Magnetic moments of LuNi4Cu5Zn2 (P4/mbm)

The starting structure is that of PrCu9Cd2 (P4/mbm), with the Cu on one of its sites replaced by Ni, Cd replaced by Zn, and Pr replaced by Lu.

VASP relaxed the atoms and the lattice in PBE, with PBE PAW potentials (Ni_pv, Cu, Zn, Lu_3), a 520 eV cutoff, Gaussian smearing of 0.1 eV and 3×3×6 k-points along the computed cell's own vectors. The spins are collinear and spin–orbit coupling is left out, so no moment has an orbital part. An atom's moment is the part within a sphere round it, so the atoms' moments needn't add up to the cell's.

Computing times, on virtual CPUs of a shared server
Method | k-points | Work | Runs | Total CPU time
PBE (VASP) | 3×3×6 | 1 cell of 24 atoms, relaxed | 4 | 3.5 h
A total includes any relaxation, mostly from another method's geometry, and further runs for band edges, spin states, other properties or references, whose cells and meshes can differ.

The PBE formation energy is against the pure elements, each relaxed by the same method, and has no fitted corrections. In a test on known compounds, such values lay typically 0.05 eV per atom from measured enthalpies, and over 0.18 in one case of ten. It doesn't show whether the crystal is stable against other compounds.

The crystal is tetragonal (P4/mbm). Its 24-atom cell in POSCAR format:
LuNi4Cu5Zn2
1.0
7.9952 0 0
0 7.9952 0
0 0 4.9492
Ni Cu Zn Lu
8 10 4 2
Direct
0.3216 0.8216 0.766
0.6784 0.1784 0.766
0.1784 0.3216 0.766
0.8216 0.6784 0.766
0.6784 0.1784 0.234
0.3216 0.8216 0.234
0.8216 0.6784 0.234
0.1784 0.3216 0.234
0.5643 0.7058 0.5
0.4357 0.2942 0.5
0.9357 0.2058 0.5
0.0643 0.7942 0.5
0.7058 0.4357 0.5
0.2942 0.5643 0.5
0.2058 0.0643 0.5
0.7942 0.9357 0.5
0 0.5 0.5
0.5 0 0.5
0.1185 0.6185 0
0.8815 0.3815 0
0.3815 0.1185 0
0.6185 0.8815 0
0.5 0.5 0
0 0 0

Spin moments in μB, in the same order of atoms:
PBE: 0.00 0.00 0.00 0.00 0.00 0.00 0.00 0.00 0.00 0.00 0.00 0.00 0.00 0.00 0.00 0.00 0.00 0.00 0.00 0.00 0.00 0.00 0.00 0.00

Net spin moment of the 24-atom cell: PBE gives 0.00 μB
Formation energy: PBE gives −0.179 eV/atom
Volume: PBE gives 13.18 Å³ per atom

In PBE the state given has no atom with a moment of 0.1 μB or more, and no gap or one of under 0.1 eV. Its spins started with sizes of 1.5 μB on Ni. The crystal was first relaxed from a start with parallel spins, and two other patterns of signs were then tried at that geometry. Both ended with much the same moments as the first. An order that wasn't tried may lie lower. The relaxation kept the symmetry of the atoms and their starting spins. Any distortions of under 0.02 Å were then averaged out.